Relaxed structures: CoPt2Ni

The outermost plane of Pt on both faces of a (100) film of CoPt2Ni was replaced by Ru, Pd or Sn. The film has 20 atoms in its cell. They relaxed, at the in-plane lattice that an earlier step gave it.

A (100) film of CoPt2Ni, about 9 Å thick ({110} on the underlying tetragonal axes), spin-polarized, relaxed in PBEsol:
20
Lattice="3.7725 0 0 0 7.2513 0 0 0 20.5451" pbc="T T F"
Pt 0 1.858 6.518
Pt 0 5.393 6.518
Ni 1.886 0 6.602
Co 1.886 3.626 6.609
Co 0 0 8.311
Pt 1.886 1.807 8.396
Ni 0 3.626 8.388
Pt 1.886 5.444 8.396
Ni 1.886 0 10.273
Pt 0 1.798 10.273
Co 1.886 3.626 10.273
Pt 0 5.453 10.273
Pt 1.886 1.807 12.149
Pt 1.886 5.444 12.149
Co 0 0 12.234
Ni 0 3.626 12.157
Ni 1.886 0 13.943
Co 1.886 3.626 13.936
Pt 0 1.858 14.027
Pt 0 5.393 14.027

A (100) film of CoPt2Ni, about 9 Å thick ({110} on the underlying tetragonal axes), with Ru for the outermost Pt, spin-polarized, relaxed in PBEsol:
20
Lattice="3.7725 0 0 0 7.2513 0 0 0 20.5091" pbc="T T F"
Ru 0 1.856 6.512
Ru 0 5.396 6.512
Ni 1.886 0 6.621
Co 1.886 3.626 6.643
Co 0 0 8.265
Pt 1.886 1.809 8.36
Ni 0 3.626 8.35
Pt 1.886 5.442 8.36
Ni 1.886 0 10.255
Pt 0 1.795 10.255
Co 1.886 3.626 10.255
Pt 0 5.456 10.255
Pt 1.886 1.809 12.149
Pt 1.886 5.442 12.149
Co 0 0 12.244
Ni 0 3.626 12.159
Ni 1.886 0 13.888
Co 1.886 3.626 13.866
Ru 0 1.856 13.997
Ru 0 5.396 13.997

A (100) film of CoPt2Ni, about 9 Å thick ({110} on the underlying tetragonal axes), with Ru for the outermost Pt, spin-polarized, relaxed in r2SCAN (doubtful):
20
Lattice="3.7725 0 0 0 7.2513 0 0 0 20.5091" pbc="T T F"
Ru 0 1.725 6.389
Ru 0 5.526 6.389
Co 1.886 3.626 6.486
Ni 1.886 0 6.565
Ni 0 3.626 8.197
Co 0 0 8.257
Pt 1.886 1.831 8.325
Pt 1.886 5.421 8.325
Ni 1.886 0 10.255
Pt 0 1.836 10.255
Co 1.886 3.626 10.255
Pt 0 5.416 10.255
Pt 1.886 1.831 12.184
Pt 1.886 5.421 12.184
Co 0 0 12.252
Ni 0 3.626 12.312
Ni 1.886 0 13.945
Co 1.886 3.626 14.023
Ru 0 1.725 14.121
Ru 0 5.526 14.121

A (100) film of CoPt2Ni, about 9 Å thick ({110} on the underlying tetragonal axes), with Pd for the outermost Pt, spin-polarized, relaxed in PBEsol:
20
Lattice="3.7725 0 0 0 7.2513 0 0 0 20.5091" pbc="T T F"
Pd 0 1.852 6.462
Pd 0 5.399 6.462
Ni 1.886 0 6.646
Co 1.886 3.626 6.662
Co 0 0 8.309
Pt 1.886 1.814 8.37
Ni 0 3.626 8.376
Pt 1.886 5.437 8.37
Ni 1.886 0 10.255
Pt 0 1.793 10.255
Co 1.886 3.626 10.255
Pt 0 5.459 10.255
Pt 1.886 1.814 12.14
Ni 0 3.626 12.133
Pt 1.886 5.437 12.14
Co 0 0 12.2
Co 1.886 3.626 13.847
Ni 1.886 0 13.863
Pd 0 1.852 14.047
Pd 0 5.399 14.047

A (100) film of CoPt2Ni, about 9 Å thick ({110} on the underlying tetragonal axes), with Pd for the outermost Pt, spin-polarized, relaxed in r2SCAN:
20
Lattice="3.7725 0 0 0 7.2513 0 0 0 20.5091" pbc="T T F"
Pd 0 1.83 6.366
Pd 0 5.421 6.366
Co 1.886 3.626 6.491
Ni 1.886 0 6.578
Co 0 0 8.275
Pt 1.886 1.816 8.312
Ni 0 3.626 8.33
Pt 1.886 5.435 8.312
Ni 1.886 0 10.255
Pt 0 1.806 10.255
Co 1.886 3.626 10.255
Pt 0 5.445 10.255
Co 0 0 12.234
Pt 1.886 1.816 12.198
Ni 0 3.626 12.179
Pt 1.886 5.435 12.198
Ni 1.886 0 13.931
Co 1.886 3.626 14.018
Pd 0 1.83 14.143
Pd 0 5.421 14.143

A (100) film of CoPt2Ni, about 9 Å thick ({110} on the underlying tetragonal axes), with Sn for the outermost Pt, spin-polarized, relaxed in PBEsol:
20
Lattice="3.7725 0 0 0 7.2513 0 0 0 20.5091" pbc="T T F"
Sn 0 1.813 6.224
Sn 0 5.438 6.224
Ni 1.886 0 6.589
Co 1.886 3.626 6.641
Co 0 0 8.434
Pt 1.886 1.808 8.359
Ni 0 3.626 8.374
Pt 1.886 5.444 8.359
Ni 1.886 0 10.255
Pt 0 1.817 10.255
Co 1.886 3.626 10.255
Pt 0 5.435 10.255
Co 0 0 12.075
Ni 0 3.626 12.135
Pt 1.886 1.808 12.15
Pt 1.886 5.444 12.15
Ni 1.886 0 13.92
Co 1.886 3.626 13.868
Sn 0 1.813 14.285
Sn 0 5.438 14.285

A (100) film of CoPt2Ni, about 9 Å thick ({110} on the underlying tetragonal axes), with Sn for the outermost Pt, spin-polarized, relaxed in r2SCAN (doubtful):
20
Lattice="3.7725 0 0 0 7.2513 0 0 0 20.5091" pbc="T T F"
Sn 0 1.75 6.142
Sn 0 5.502 6.142
Ni 1.886 0 6.513
Co 1.886 3.626 6.531
Pt 1.886 1.812 8.316
Ni 0 3.626 8.292
Pt 1.886 5.44 8.316
Co 0 0 8.427
Ni 1.886 0 10.255
Pt 0 1.833 10.255
Co 1.886 3.626 10.255
Pt 0 5.418 10.255
Co 0 0 12.082
Pt 1.886 1.812 12.194
Ni 0 3.626 12.217
Pt 1.886 5.44 12.194
Ni 1.886 0 13.996
Co 1.886 3.626 13.978
Sn 0 1.75 14.367
Sn 0 5.502 14.367
